Crystal record: NaLi2Cu3Cl6 (P31m)

NaLi2Cu3Cl6 was built from LiCuCl2 (P3m1; itself made from CuCl by substitution) by replacing 33.3% of the Li by Na in an ordered pattern.

How was it computed?
The geometry is from PBE (our DFT code, 420 eV cutoff) under symmetry constraints. Single-point runs followed with the hybrid HSE06 (VASP). Values from PBE+U (VASP; U = 5.2 eV on Cu d) follow a separate relaxation.

Computing times, on virtual CPUs of a shared Intel Xeon (Granite Rapids) server
Method | k-points | One run
PBE (our DFT code) | 4×4×4 | 51 s on 1 CPU
PBE+U (VASP) | 4×4×4 | not given
r2SCAN (VASP) | 4×4×4 | not given
HSE06 (VASP) | 2×2×2 | not given
One run is the wall time to compute the 12-atom cell from scratch, at fixed geometry with those k-points, plus any analysis of its bands, orbitals and charges, which differs between methods.

What does the calculation predict?
Band gap (eV): PBE gives 1.27, HSE06 gives 3.11, PBE+U gives 2.42
Formation energy (eV/atom): PBE gives −1.120
Volume per atom (Å³): PBE gives 21.55, PBE+U gives 21.78
Bulk modulus (GPa): PBE gives 32
Harmonic-mean electron mass (m_e): PBE gives 0.348
Shear modulus (GPa): PBE gives 8

In PBE the gap is direct in this ordered cell; the valence edge is mainly Cu d; the conduction edge is mainly Cu s and Cl s.

What is known of its stability?
At 0 K, PBE finds no imaginary vibration at the zone centre. Its PBE energy of mixing from LiCuCl2 and NaCuCl2 in the P3m1 structure is −6 meV/atom.

Where are the atoms?
The crystal is trigonal (P31m). Its primitive cell in extended XYZ format, in Å:
12
Lattice="0 0 6.3809 0 6.8408 0 -5.9243 -3.4204 0" pbc="T T T"
Na -3.95 -2.28 2.434
Li -1.975 1.14 2.411
Li 0 4.561 2.411
Cl -0.206 -0.119 3.251
Cl -3.95 0.238 3.251
Cl -1.769 3.302 3.251
Cl -3.95 -2.28 6.085
Cl -1.975 1.14 6.374
Cl 0 4.561 6.374
Cu -0.054 -0.031 5.6
Cu -3.95 0.062 5.6
Cu -1.921 3.389 5.6